Sm2Fe15Ga2C3 (R-3m)

The starting structure is Materials Project mp-1191783.

Method
VASP relaxed the atoms and the lattice in PBE, with PBE PAW potentials (C, Fe_pv, Ga_d, Sm_3), a 520 eV cutoff, Gaussian smearing of 0.1 eV and 4×4×4 k-points along the computed cell's own vectors. The spins are collinear and spin–orbit coupling is left out, so no moment has an orbital part. An atom's moment is the part within a sphere round it, so the atoms' moments needn't add up to the cell's. In a test, such moments on V to Ni lay typically 0.2 to 0.4 μB from measured ordered moments.

Computing times, on virtual CPUs of a shared server
Method | k-points | Work | Runs | Total CPU time
PBE (VASP) | 4×4×4 | 1 cell of 22 atoms, relaxed | 2 | 66 min
A total includes any relaxation, mostly from another method's geometry, and further runs for band edges, spin states, other properties or references, whose cells and meshes can differ.

The 4f electrons of Sm are frozen in the core, as in Sm³⁺, so no computed moment includes theirs. By Hund's rules the free ion has 0.71 μB, from spin and orbit together, and a crystal's field can lower that. The PBE formation energy is against the pure elements, each relaxed by the same method, and has no fitted corrections. In a test on known compounds, such values lay typically 0.05 eV per atom from measured enthalpies, and over 0.18 in one case of ten. It doesn't show whether the crystal is stable against other compounds.

Results
Net spin moment of the 22-atom cell, without the 4f electrons of Sm: PBE gives 29.97 μB
Formation energy: PBE gives −0.109 eV/atom
Volume: PBE gives 12.56 Å³ per atom

In PBE the state given has parallel spins, and no gap or one of under 0.1 eV. Its spins started with sizes of 3 μB on Fe. The crystal was relaxed from a start with parallel spins. No other order was tried, so the true one is left open. The relaxation kept the symmetry of the atoms and their starting spins. Any distortions of under 0.02 Å were then averaged out.

Structure
The crystal is trigonal (R-3m). Its 22-atom cell in POSCAR format:
Sm2Fe15Ga2C3
1.0
4.3625 2.5187 4.1924
-4.3625 2.5187 4.1924
0 -5.0374 4.1924
C Fe Ga Sm
3 15 2 2
Direct
0.5 0 0.5
0.5 0.5 0
0 0.5 0.5
0 0.5 0
0 0 0.5
0.5 0 0
0.2851 0 0.7149
0.7149 0.2851 0
0 0.7149 0.2851
0.2851 0.7149 0
0 0.2851 0.7149
0.7149 0 0.2851
0.3438 0.8539 0.3438
0.3438 0.3438 0.8539
0.8539 0.3438 0.3438
0.6562 0.1461 0.6562
0.6562 0.6562 0.1461
0.1461 0.6562 0.6562
0.8973 0.8973 0.8973
0.1027 0.1027 0.1027
0.6507 0.6507 0.6507
0.3493 0.3493 0.3493

Spin moments in μB, without the 4f electrons of Sm, in the same order of atoms:
PBE: −0.11 −0.11 −0.11 2.40 2.40 2.40 1.85 1.85 1.85 1.85 1.85 1.85 2.21 2.21 2.21 2.21 2.21 2.21 −0.08 −0.08 −0.16 −0.16